Computed properties of CoAuAg4Sn6 (P-3m1)

This crystal was derived from CoAuCu4Sn6 (P-3m1; itself made from SnCu by substitution) by replacing Cu by Ag.

We optimised the atoms and lattice with plane-wave r2SCAN in VASP, keeping the symmetry. We then ran the hybrid HSE06 (VASP) on the result. For comparison we relaxed it with PBEsol (GPAW) and the machine-learned potential MACE-MPA-0.

Computing times, on virtual CPUs of a shared Intel Xeon server
Method | k-points | One run
r2SCAN (VASP) | 9×9×2 | not given
r2SCAN (GPAW) | 9×9×2 | 3.4 min on 8 CPUs
PBEsol (GPAW) | 9×9×2 | 2.1 min on 8 CPUs
HSE06 (VASP) | 8×8×2 | not given
MACE-MPA-0 | n/a | under 1 s on 1 CPU
One run is the wall time to compute the 12-atom cell from scratch, at fixed geometry with those k-points, plus any analysis of its bands, orbitals and charges, which differs between methods. HSE06 (VASP) takes its exact exchange from every second k-point along each axis.

The properties listed below are for a state with no moment on Co. HSE06 tends to make a metal's bands too wide and its moments too large, so a GGA is often nearer to measurement. The density of states is a broadened average over interpolated bands, and can be 20% or more from the value at the Fermi level itself.

The crystal is trigonal, P-3m1 (No. 164), with a = 4.239 Å, c = 16.869 Å. Its sites are Co 1b (0, 0, 1/2); Ag 2c (0, 0, 0.3436), 2c (0, 0, 0.1723); Sn 2d (2/3, 1/3, 0.2575), 2d (1/3, 2/3, 0.0829), 2d (1/3, 2/3, 0.4405); Au 1a (0, 0, 0).

Property | Method and value
Formation energy (eV/atom) | r2SCAN gives 0.070, PBEsol gives −0.047, MACE-MPA-0 gives −0.001
Volume per atom (Å³) | r2SCAN gives 21.87, PBEsol gives 21.24, MACE-MPA-0 gives 22.65
Bulk modulus (GPa) | MACE-MPA-0 gives 60
Density of states within 0.4 eV of E_F (states/eV per atom) | r2SCAN gives 0.44, HSE06 gives 0.34, PBEsol gives 0.46

It has no band gap in r2SCAN, and the states at the Fermi level are mainly Co d and Sn p. It has none in HSE06 either.

At 0 K, MACE-MPA-0 finds no imaginary vibration in a supercell of 48 atoms. In r2SCAN it is unstable against its elements.